Relaxed structures: TiO2

Biaxial strain was applied to TiO2 in the (010) plane. Positive strain is tensile. The atoms and the rest of the lattice relaxed, so that the only stress is the imposed one.

TiO2 (Pnma), -1% biaxial strain in the (010) plane, relaxed in PBE (VASP):
{"group": "Pnma", "cell": {"a": 5.921, "b": 3.788, "c": 8.974}, "sites": [["O", "4c", 0.0181, 0.25, 0.4148], ["O", "4c", 0.2151, 0.75, 0.2254], ["Ti", "4c", 0.0146, 0.25, 0.6359]]}

TiO2 (Pnma), +1% biaxial strain in the (010) plane, relaxed in PBE (VASP):
{"group": "Pnma", "cell": {"a": 6.04, "b": 3.743, "c": 9.156}, "sites": [["O", "4c", 0.0367, 0.25, 0.4194], ["O", "4c", 0.2398, 0.25, 0.7439], ["Ti", "4c", 0.0098, 0.75, 0.3626]]}

TiO2 (Pnma), +2% biaxial strain in the (010) plane, relaxed in PBE (VASP):
{"group": "Pnma", "cell": {"a": 6.1, "b": 3.712, "c": 9.246}, "sites": [["O", "4c", 0.0389, 0.25, 0.4207], ["O", "4c", 0.2376, 0.25, 0.7442], ["Ti", "4c", 0.0109, 0.75, 0.3612]]}

TiO2 (Pnma), +2% biaxial strain in the (010) plane, other dimensions held, relaxed in PBE (VASP):
{"group": "Pnma", "cell": {"a": 6.1, "b": 3.772, "c": 9.246}, "sites": [["O", "4c", 0.0141, 0.25, 0.4188], ["O", "4c", 0.2445, 0.25, 0.7483], ["Ti", "4c", 0.0044, 0.75, 0.3614]]}
